Crystal record: LiNi6Al6 (P6/mmm)

The starting structure is that of MgNi6Si6 (Cmmm), with Mg replaced by Li, and Si replaced by Al.

VASP relaxed the atoms and the lattice in PBE, with PBE PAW potentials (Li_sv, Al, Ni_pv), a 520 eV cutoff, Gaussian smearing of 0.1 eV and 6×6×3 k-points along the computed cell's own vectors. The spins are collinear and spin–orbit coupling is left out, so no moment has an orbital part. An atom's moment is the part within a sphere round it, so the atoms' moments needn't add up to the cell's.

Computing times, on virtual CPUs of a shared server
Method | k-points | Work | Runs | Total CPU time
PBE (VASP) | 6×6×3 | 1 cell of 13 atoms, relaxed | 5 | 93 min
A total includes any relaxation, mostly from another method's geometry, and further runs for band edges, spin states, other properties or references, whose cells and meshes can differ.

The PBE formation energy is against the pure elements, each relaxed by the same method, and has no fitted corrections. In a test on known compounds, such values lay typically 0.05 eV per atom from measured enthalpies, and over 0.18 in one case of ten. It doesn't show whether the crystal is stable against other compounds.

The crystal is hexagonal, P6/mmm (No. 191), with a = 4.917 Å, c = 8.116 Å. These and the sites are of the conventional cell, and the computed one has 13 atoms.

Element | Site | Position | Spin moment in PBE (μB)
Li | 1a | 0, 0, 0 | 0.00
Al | 2e | 0, 0, 0.3167 | 0.00
Al | 2c | 1/3, 2/3, 0 | 0.00
Al | 2d | 1/3, 2/3, 1/2 | 0.00
Ni | 6i | 0, 1/2, 0.2476 | 0.00

Net spin moment of the 13-atom cell: PBE gives 0.00 μB
Formation energy: PBE gives −0.518 eV/atom
Volume: PBE gives 13.07 Å³ per atom

In PBE the state given has no atom with a moment of 0.1 μB or more, and no gap or one of under 0.1 eV. Its spins started with sizes of 1.5 μB on Ni. The crystal was first relaxed from a start with parallel spins, and two other patterns of signs were then tried at that geometry. Both ended with much the same moments as the first. An order that wasn't tried may lie lower. The relaxation kept the symmetry of the atoms and their starting spins. Any distortions of under 0.02 Å were then averaged out. The crystal started in the space group Cmmm and ended in P6/mmm.